Relaxed structures: GaB4P4Sb

One point defect at a time was put into GaB4P4Sb: P vacancy; Sb-on-P antisite; H interstitial. The perfect cell has 30 atoms. Its lattice was held, and the atoms relaxed.

A neutral P vacancy in GaB4P4Sb (I-4), 30-atom cell, spin-polarized, relaxed in r2SCAN:
29
Lattice="-7.6506 0 0 0 -7.6506 0 3.8253 3.8253 7.3171" pbc="T T T"
B -2.224 -6.886 0.096
B -5.444 -0.851 0.173
P -6.044 -6.836 1.107
Sb 0.057 -3.813 1.187
P -1.559 -0.751 1.174
P -2.995 -5.504 1.309
P -4.659 -2.2 1.392
B -4.635 -6.032 2.242
B -1.748 -4.429 2.252
B -2.997 -1.571 2.272
B -6.04 -2.961 2.615
Ga 0.042 0.487 2.917
P -5.422 -4.675 3.463
P -2.203 -2.985 3.451
Sb -3.829 0.005 3.659
P 0.832 -1.58 3.853
B 0.898 2.043 4.566
B -0.819 -2.27 4.698
Ga -3.794 -3.867 4.866
B 2.237 -0.871 5.069
B -2.382 0.675 5.171
P -1.655 -0.934 5.929
P 1.673 0.831 5.934
Sb -0.026 -3.976 5.985
P 3.002 -2.246 6.264
P -2.963 2.162 6.272
B -2.991 -1.674 7.192
B 3.011 1.677 7.209
Ga -0.027 0.019 7.259

A neutral P vacancy in GaB4P4Sb (I-4), 30-atom cell, spin-polarized, relaxed in PBEsol:
29
Lattice="-7.6147 0 0 0 -7.6147 0 3.8073 3.8073 7.2888" pbc="T T T"
B -2.217 -6.857 0.096
B -5.42 -0.843 0.184
P -6.037 -6.799 1.11
Sb 0.055 -3.796 1.181
P -1.543 -0.755 1.159
P -2.98 -5.485 1.303
P -4.638 -2.189 1.392
B -4.623 -6.001 2.227
B -1.703 -4.481 2.287
B -2.969 -1.581 2.255
B -6.017 -2.934 2.605
Ga -0.021 0.561 2.952
P -5.406 -4.646 3.443
P -2.173 -2.991 3.425
Sb -3.811 0.002 3.629
P 0.82 -1.554 3.83
B 0.898 2.047 4.565
B -0.813 -2.266 4.671
Ga -3.772 -3.842 4.843
B 2.221 -0.864 5.049
B -2.362 0.665 5.133
P -1.641 -0.94 5.887
P 1.674 0.83 5.909
Sb -0.023 -3.953 5.971
P 2.982 -2.229 6.241
P -2.934 2.15 6.243
B -2.979 -1.66 7.161
Ga -0.023 0.011 7.232
B 2.997 1.665 7.17

A neutral Sb-on-P antisite in GaB4P4Sb (I-4), 30-atom cell, relaxed in r2SCAN:
30
Lattice="-7.6506 0 0 0 -7.6506 0 3.8253 3.8253 7.3171" pbc="T T T"
B -5.413 -0.847 0.142
B -2.216 -6.801 0.168
P -5.996 -6.827 1.033
P -1.655 -0.85 1.037
Sb 0.016 -3.81 1.21
P -3.008 -5.423 1.345
P -4.67 -2.195 1.396
B -4.647 -6.039 2.272
B -3.015 -1.565 2.287
Ga 0.071 -0.149 2.339
B -1.689 -4.512 2.473
B -6.028 -3.016 2.613
P -5.383 -4.659 3.484
P -2.212 -2.922 3.463
Sb -3.877 0 3.663
P 0.851 -1.667 3.846
Sb -0.846 1.611 3.82
B -0.84 -2.22 4.714
B 1.013 2.283 4.804
Ga -3.783 -3.811 4.877
B 2.203 -0.841 5.043
B -2.377 0.749 5.152
P -1.674 -0.879 5.953
P 1.668 0.846 5.953
Sb 0.028 -3.815 6.106
P 2.977 -2.205 6.273
P -3.011 2.198 6.298
B -3.008 -1.641 7.182
B 2.994 1.61 7.188
Ga -0.028 0.018 7.282

A neutral Sb-on-P antisite in GaB4P4Sb (I-4), 30-atom cell, relaxed in PBEsol:
30
Lattice="-7.6147 0 0 0 -7.6147 0 3.8073 3.8073 7.2888" pbc="T T T"
B -5.386 -0.845 0.145
B -2.206 -6.767 0.171
P -5.962 -6.792 1.022
P -1.655 -0.848 1.027
Sb 0.019 -3.791 1.205
P -2.992 -5.401 1.343
P -4.652 -2.181 1.398
B -4.627 -6.011 2.257
B -3.001 -1.554 2.276
Ga 0.074 -0.157 2.327
B -1.682 -4.49 2.463
B -5.999 -2.999 2.607
P -2.196 -2.902 3.443
P -5.358 -4.639 3.462
Sb -3.863 0.001 3.648
P 0.851 -1.665 3.842
Sb -0.845 1.604 3.81
B -0.838 -2.21 4.694
B 1.015 2.274 4.782
Ga -3.761 -3.793 4.858
B 2.192 -0.839 5.029
B -2.371 0.745 5.136
P -1.671 -0.881 5.924
P 1.666 0.844 5.925
Sb 0.028 -3.797 6.082
P 2.959 -2.191 6.255
P -2.994 2.186 6.281
B -2.994 -1.635 7.153
B 2.978 1.604 7.16
Ga -0.031 0.021 7.251

A neutral H interstitial in GaB4P4Sb (I-4), 30-atom cell, relaxed in r2SCAN:
31
Lattice="-7.6506 0 0 0 -7.6506 0 3.8253 3.8253 7.3171" pbc="T T T"
B -2.141 -6.766 0.158
B -5.564 -0.921 0.282
P -5.965 -6.771 0.998
P -1.64 -0.829 1.024
Sb 0.026 -3.807 1.204
P -2.942 -5.425 1.369
P -4.705 -2.23 1.442
B -4.609 -6.03 2.234
B -3.011 -1.581 2.261
Ga 0.028 0.046 2.384
B -1.58 -4.626 2.577
B -6.035 -3.02 2.626
P -5.404 -4.69 3.46
P -2.187 -2.944 3.45
Sb -3.806 0.035 3.641
P 0.882 -1.593 3.8
P -0.829 1.667 3.821
B -0.85 -2.105 4.629
B 0.88 2.218 4.663
Ga -3.788 -3.803 4.867
B 2.239 -0.791 5.025
B -2.204 0.874 5.027
Sb 0.328 -3.57 5.806
P -1.608 -0.793 5.892
P 1.623 0.871 5.917
P 3.043 -2.148 6.252
P -3.013 2.196 6.278
H -0.765 2.908 6.844
B -2.935 -1.57 7.127
B 2.976 1.617 7.143
Ga 0.004 0.027 7.31

A neutral H interstitial in GaB4P4Sb (I-4), 30-atom cell, relaxed in PBEsol:
31
Lattice="-7.6147 0 0 0 -7.6147 0 3.8073 3.8073 7.2888" pbc="T T T"
B -2.13 -6.733 0.167
B -5.531 -0.916 0.276
P -5.92 -6.733 0.976
P -1.637 -0.829 1.015
Sb 0.026 -3.787 1.2
P -2.923 -5.402 1.375
P -4.688 -2.216 1.447
B -4.589 -5.999 2.223
B -2.997 -1.572 2.249
Ga 0.034 0.051 2.366
B -1.572 -4.602 2.572
B -6.011 -3.003 2.626
P -5.385 -4.67 3.444
P -2.175 -2.925 3.429
Sb -3.791 0.036 3.629
P 0.88 -1.584 3.791
P -0.829 1.665 3.81
B -0.851 -2.087 4.604
B 0.872 2.21 4.647
Ga -3.774 -3.782 4.848
B 2.224 -0.788 5.012
B -2.196 0.877 5.007
Sb 0.315 -3.546 5.793
P -1.607 -0.786 5.861
P 1.617 0.872 5.891
P 3.022 -2.132 6.235
P -2.998 2.185 6.257
H -0.735 2.816 6.807
B -2.919 -1.559 7.095
B 2.96 1.611 7.114
Ga 0.002 0.025 7.286
